Cubic Ti2RuAl from first principles

This crystal was derived from Ti2CuAl (I4/mmm; itself made from TiAl by substitution) by replacing Cu by Ru.

How was it computed?
The DFT code relaxed the cell in PBEsol, with the DFT code's soft PAW datasets, plane waves to 420 eV, Gaussian smearing of 0.1 eV. A copy was also relaxed with the machine-learned potential PET-OMat-S.

Computing times, on virtual CPUs of a shared Intel Xeon (Granite Rapids) server
Method | k-points | One run
PBEsol | 12×12×12 | 14 s on 1 CPU
PET-OMat-S | n/a | under 1 s on 1 CPU
One run is the wall time to compute the 4-atom cell from scratch, at fixed geometry with those k-points, plus any analysis of its bands, orbitals and charges, which differs between methods.

The cell's proportions changed by 44% as it relaxed. The plasma energy is the unscreened one, from the bands' slopes on the Fermi surface, which was sampled on a fine grid of its own, and not on the k-mesh. It is not the plasmon's energy, which is shifted by transitions between bands. Among metals that have been measured, Drude fits to optical data mostly come within 10% of such values for simple and noble metals. They are up to about 40% lower for transition metals and their compounds, and lower still for strongly correlated ones. The product ρλ of resistivity and mean free path follows from the Fermi surface alone, which was sampled on a fine grid of its own, and not on the k-mesh. It assumes one mean free path λ for all electrons, and gives neither ρ nor λ by itself. The smaller it is, the less resistivity a thin film's or wire's surfaces add. As a guide to real films it is rough: among metals that have been measured, fits to resistivity against thickness match it for some, and are larger for most, at times tenfold.

What does the calculation predict?
Property | PBEsol | PET-OMat-S
Formation energy (eV/atom) | −0.435 | −0.437
Volume per atom (Å³) | 14.88 | 15.41
Drude plasma energy (mean over directions), in eV | 3.15 | n/a
Resistivity times mean free path, ρλ (mean over directions), in 10⁻¹⁶ Ω m² | 12.39 | n/a

It has no band gap in PBEsol, and the states at the Fermi level are mainly Ti d.

What is known of its stability?
At 0 K, PBEsol finds no imaginary vibration in a supercell of 108 atoms.

Where are the atoms?
The crystal is cubic (Fm-3m). Its primitive cell in JSON:
{"lattice_angstrom": [[-2.1911, 2.1911, 3.0987], [2.1911, -2.1911, 3.0987], [2.1911, 2.1911, -3.0987]], "species": ["Al", "Ti", "Ti", "Ru"], "fractional": [[0.0, 0.0, 0.0], [0.75, 0.25, 0.5], [0.25, 0.75, 0.5], [0.5, 0.5, 0.0]]}